Ni2ZnSi2 (C2/m)

This crystal was modelled from Pd2ZnSi2 (C2/m) by replacing Pd by Ag, then replacing Ag by Ni.

Method
Our DFT code relaxed the cell in r2SCAN, with our DFT code's soft PAW datasets, plane waves to 500 eV, Gaussian smearing of 0.1 eV. A copy was also relaxed with the hybrid HSE06 (our DFT code) and PBEsol (our DFT code).

Computing times, on virtual CPUs of a shared AMD EPYC server
Method | k-points | One run
r2SCAN (our DFT code) | 8×8×8 | 48 s on 1 CPU
PBEsol (our DFT code) | 8×8×8 | 33 s on 1 CPU
revTPSS (VASP) | 8×8×8 | not given
HSE06 (our DFT code) | 7×7×7 | 62 s on 2 CPUs
RPA@r2SCAN (VASP) | n/a | not given
One run is the wall time to compute the 5-atom cell from scratch, at fixed geometry with those k-points, plus any analysis of its bands, orbitals and charges, which differs between methods. The RPA's time for a cell covers about twenty starts of its program, on the primitive cell and several k-meshes, which count as one run.

The properties listed below are for a state with no moment on Ni. HSE06 tends to make a metal's bands too wide and its moments too large, so a GGA is often nearer to measurement. The density of states is a broadened average over interpolated bands, and can be 20% or more from the value at the Fermi level itself.

Structure
The crystal is monoclinic (C2/m). Its primitive cell in extended XYZ format, in Å:
5
Lattice="2.5904 -3.1656 0.0527 2.5904 3.1656 0.0527 -1.3204 0 4.1164" pbc="T T T"
Si 1.676 0 0.919
Si 2.185 0 3.303
Zn -0.66 0 2.058
Ni 2.59 -1.908 0.053
Ni 2.59 1.908 0.053

Properties
Property | r2SCAN | HSE06 | PBEsol
Formation energy (eV/atom) | −0.251 | −0.283 | −0.311
Volume per atom (Å³) | 13.59 | 13.60 | 13.45
Bulk modulus (GPa) | 139 | 137 | 141
Density of states at E_F (states/eV per atom) | 0.30 | 0.24 | 0.32
Shear modulus (GPa) | 57 | n/a | 51
Debye temperature from elasticity (K) | 436 | n/a | 414

It has no band gap in r2SCAN, and the states at the Fermi level are mainly Ni d and Si p. It has none in HSE06 either. The machine-learned potential SevenNet-0 has no result, as it relaxes the parent to another structure.

Stability
At 0 K, PBEsol finds no imaginary vibration at the zone centre. The RPA's numerical error is about 5 meV per atom in a crystal with a clear gap and 15 in one without, or at times three times that, so it doesn't resolve smaller differences. Its formation energies count from magnetic elements whose own energies can be 0.1 to 0.2 eV per atom off. In RPA@r2SCAN (VASP), at the r2SCAN geometry, this crystal's formation energy from the elements is −0.200 eV/atom.